Monoclinic Cu3AsTe4 from first principles

Cu3AsTe4 was derived from Cu3AsS4 (Pmn21) by rearranging the Cu and As atoms into a pattern of space group Pm, then replacing S by Te.

VASP relaxed the cell in r2SCAN, with PBE PAW potentials (Cu, As, Te), a 500 eV cutoff, Gaussian smearing of 0.1 eV. That geometry also served for the hybrid HSE06 (VASP). A copy was also relaxed with PBEsol (VASP) and the machine-learned potential PET-OMat-S.

Computing times, on virtual CPUs of a shared Intel Xeon server
Method | k-points | One run
r2SCAN (VASP) | 6×9×6 | not given
r2SCAN (GPAW) | 6×9×6 | 4.6 min on 8 CPUs
PBEsol (VASP) | 6×9×6 | not given
r2SCAN-L (VASP) | 6×9×6 | not given
HSE06 (VASP) | 6×8×6 | not given
PET-OMat-S | n/a | under 1 s on 1 CPU
One run is the wall time to compute the 8-atom cell from scratch, at fixed geometry with those k-points, plus any analysis of its bands, orbitals and charges, which differs between methods. HSE06 (VASP) takes its exact exchange from every second k-point along each axis.

HSE06 tends to make a metal's bands too wide and its moments too large, so a GGA is often nearer to measurement. The density of states is a broadened average over interpolated bands, and can be 20% or more from the value at the Fermi level itself.

The crystal is monoclinic (Pm). Its primitive cell in extended XYZ format, in Å:
8
Lattice="0 -0.0059 -6.9696 4.2305 0 0 0 -7.2422 -0.0053" pbc="T T T"
Te 0 -1.226 -2.646
Te 0 -6.186 -5.913
Te 2.115 -4.785 -2.745
Te 2.115 -2.207 -6.062
Cu 0 -1.196 -0.122
Cu 0 -6.044 -3.351
Cu 2.115 -2.359 -3.501
As 2.115 -4.724 -0.041

At 0 K, PET-OMat-S finds no imaginary vibration in a supercell of 16 atoms.

Formation energy (eV/atom): r2SCAN gives −0.021, PBEsol gives 0.041, PET-OMat-S gives −0.007
Volume per atom (Å³): r2SCAN gives 26.69, PBEsol gives 26.02, PET-OMat-S gives 27.31
Bulk modulus (GPa): PET-OMat-S gives 50
Density of states at E_F (states/eV per atom): r2SCAN gives 0.51, HSE06 gives 0.37, PBEsol gives 0.50

It has no band gap in r2SCAN, and the states at the Fermi level are mainly Te p and Cu d. It has none in HSE06 either.